Computed properties of Ta2CSn (R-3m)

This crystal was built from Ti2CSn (R-3m) by replacing Ti by Ta.

How was it computed?
Our DFT code relaxed the cell in r2SCAN, with our DFT code's soft PAW datasets, plane waves to 500 eV, Gaussian smearing of 0.1 eV. A copy was also relaxed with the hybrid HSE06 (our DFT code).

Computing times, on virtual CPUs of a shared AMD EPYC server
Method | k-points | One run
r2SCAN (our DFT code) | 14×14×14 | 72 s on 1 CPU
r2SCAN+SOC (our DFT code) | 14×14×14 | 65 s on 2 CPUs
HSE06 (our DFT code) | 11×11×11 | 26 s on 8 CPUs
One run is the wall time to compute the 4-atom cell from scratch, at fixed geometry with those k-points, plus any analysis of its bands, orbitals and charges, which differs between methods.

The formation energy's elemental references include diamond-cubic C. The plasma energy is the unscreened one, from the bands' slopes on the Fermi surface, which was sampled on a fine grid of its own, and not on the k-mesh. It is not the plasmon's energy, which is shifted by transitions between bands. Among metals that have been measured, Drude fits to optical data mostly come within 10% of such values for simple and noble metals. They are up to about 40% lower for transition metals and their compounds, and lower still for strongly correlated ones. The mean over directions is a root mean square. Spin-orbit coupling can matter with Ta: in tests on metals with 5d elements, it lowered the plasma energy by 5% typically and 17% at most. The product ρλ of resistivity and mean free path follows from the Fermi surface alone, which was sampled on a fine grid of its own, and not on the k-mesh. It assumes one mean free path λ for all electrons, and gives neither ρ nor λ by itself. The smaller it is, the less resistivity a thin film's or wire's surfaces add. As a guide to real films it is rough: among metals that have been measured, fits to resistivity against thickness match it for some, and are larger for most, at times tenfold. The mean over directions is a harmonic one. Spin-orbit coupling can matter with Ta: in tests on W and Pt, it raised ρλ by 10 to 25%. HSE06 tends to make a metal's bands too wide and its moments too large, so a GGA is often nearer to measurement.

Where are the atoms?
The crystal is trigonal, R-3m (No. 166, hexagonal axes), with a = 3.194 Å, c = 21.476 Å. Its sites are C 3b (0, 0, 1/2); Ta 6c (0, 0, 0.2208); Sn 3a (0, 0, 0).

What is known of its stability?
At 0 K, PBEsol in our DFT code finds it unstable against strain, though vdW-DF2 in the program VASP finds no imaginary vibration at the zone centre.

What does the calculation predict?
Formation energy (eV/atom): r2SCAN gives −0.363, HSE06 gives −0.409
Volume per atom (Å³): r2SCAN gives 15.81, HSE06 gives 15.76
Drude plasma energy (mean over directions), in eV: r2SCAN gives 6.06
Resistivity times mean free path, ρλ (mean over directions), in 10⁻¹⁶ Ω m²: r2SCAN gives 9.3

It has no band gap in r2SCAN, and the states at the Fermi level are mainly Ta d. It has none in HSE06 either. VdW-DF2 in the program VASP disagrees on the formation energy, giving −0.141 eV/atom.